Relaxed structures: TaMo6

Films of TaMo6 with (11-20) faces were cut to different thicknesses. Each has the bulk's composition, and bare surfaces. Indices refer to the conventional cell of the ordered crystal (R-3). On the cubic axes of the simpler crystal in which Mo and Ta aren't told apart, (11-20) is of the type {321}. The in-plane lattice was held at the bulk's, and all atoms relaxed.

The (11-20) surface of TaMo6 (R-3), 5.9 Å film, relaxed in r2SCAN:
7
Lattice="2.7538 0 0 -0.9179 6.8379 0 0 0 18.0746" pbc="T T F"
Mo 0.005 2.972 6.63
Mo 1.925 5.409 7.468
Mo 1.888 0.991 8.163
Ta 0.918 3.419 9.037
Mo -0.052 5.847 9.912
Mo -0.09 1.429 10.607
Mo 1.831 3.866 11.445

The (11-20) surface of TaMo6 (R-3), 5.9 Å film, relaxed in PBEsol:
7
Lattice="2.7321 0 0 -0.9107 6.796 0 0 0 18.0746" pbc="T T F"
Mo 0.007 2.946 6.646
Mo 1.9 5.378 7.471
Mo 1.87 0.974 8.161
Ta 0.911 3.398 9.037
Mo -0.048 5.822 9.913
Mo -0.078 1.418 10.604
Mo 1.815 3.85 11.429

The (11-20) surface of TaMo6 (R-3), 11.8 Å film, relaxed in r2SCAN:
14
Lattice="2.7538 0 0 -0.9179 6.8379 0 0 0 23.9549" pbc="T T F"
Mo -0.022 2.968 6.648
Mo 1.905 5.395 7.418
Mo 1.848 0.989 8.13
Ta 0.9 3.419 9.034
Mo -0.033 5.884 9.848
Mo -0.024 1.442 10.711
Mo 1.83 3.907 11.579
Mo 0.924 6.349 12.376
Mo 0.942 1.977 13.244
Mo 0.033 4.373 14.107
Ta 0.018 0 14.921
Mo 1.823 2.43 15.824
Mo 0.848 4.862 16.537
Mo 0.94 0.451 17.307

The (11-20) surface of TaMo6 (R-3), 11.8 Å film, relaxed in PBEsol:
14
Lattice="2.7321 0 0 -0.9107 6.796 0 0 0 23.9549" pbc="T T F"
Mo -0.023 2.948 6.678
Mo 1.886 5.355 7.442
Mo 1.835 0.977 8.15
Ta 0.898 3.397 9.057
Mo -0.027 5.85 9.863
Mo -0.021 1.431 10.718
Mo 1.815 3.884 11.584
Mo 0.917 6.31 12.371
Mo 0.932 1.967 13.237
Mo 0.027 4.344 14.092
Ta 0.013 0.001 14.898
Mo 1.808 2.421 15.805
Mo 0.846 4.839 16.513
Mo 0.934 0.45 17.277

The (11-20) surface of TaMo6 (R-3), 17.6 Å film, relaxed in r2SCAN:
21
Lattice="2.7538 0 0 -0.9179 6.8379 0 0 0 29.8352" pbc="T T F"
Mo -0.007 2.958 6.628
Mo 1.909 5.383 7.404
Mo 1.853 0.975 8.111
Ta 0.906 3.405 9.014
Mo -0.028 5.875 9.828
Mo -0.017 1.433 10.694
Mo 1.835 3.908 11.562
Mo 0.915 6.349 12.365
Mo 0.928 1.967 13.218
Mo 0.005 4.379 14.065
Ta 0 0 14.918
Mo 1.83 2.458 15.77
Mo 0.907 4.871 16.617
Mo 0.921 0.489 17.47
Mo 0.001 2.93 18.273
Mo 1.853 5.405 19.141
Mo 1.863 0.963 20.007
Ta 0.93 3.433 20.821
Mo -0.018 5.863 21.725
Mo -0.073 1.455 22.432
Mo 1.843 3.88 23.207

The (11-20) surface of TaMo6 (R-3), 17.6 Å film, relaxed in PBEsol:
21
Lattice="2.7321 0 0 -0.9107 6.796 0 0 0 29.8352" pbc="T T F"
Mo -0.012 2.937 6.677
Mo 1.89 5.344 7.447
Mo 1.84 0.963 8.147
Ta 0.903 3.381 9.055
Mo -0.023 5.839 9.861
Mo -0.015 1.421 10.72
Mo 1.819 3.884 11.584
Mo 0.908 6.308 12.38
Mo 0.919 1.954 13.228
Mo 0.003 4.352 14.07
Ta 0 0 14.918
Mo 1.818 2.444 15.765
Mo 0.902 4.842 16.608
Mo 0.913 0.488 17.456
Mo 0.002 2.912 18.251
Mo 1.836 5.375 19.115
Mo 1.844 0.957 19.975
Ta 0.918 3.415 20.78
Mo -0.018 5.833 21.689
Mo -0.069 1.452 22.388
Mo 1.833 3.859 23.158
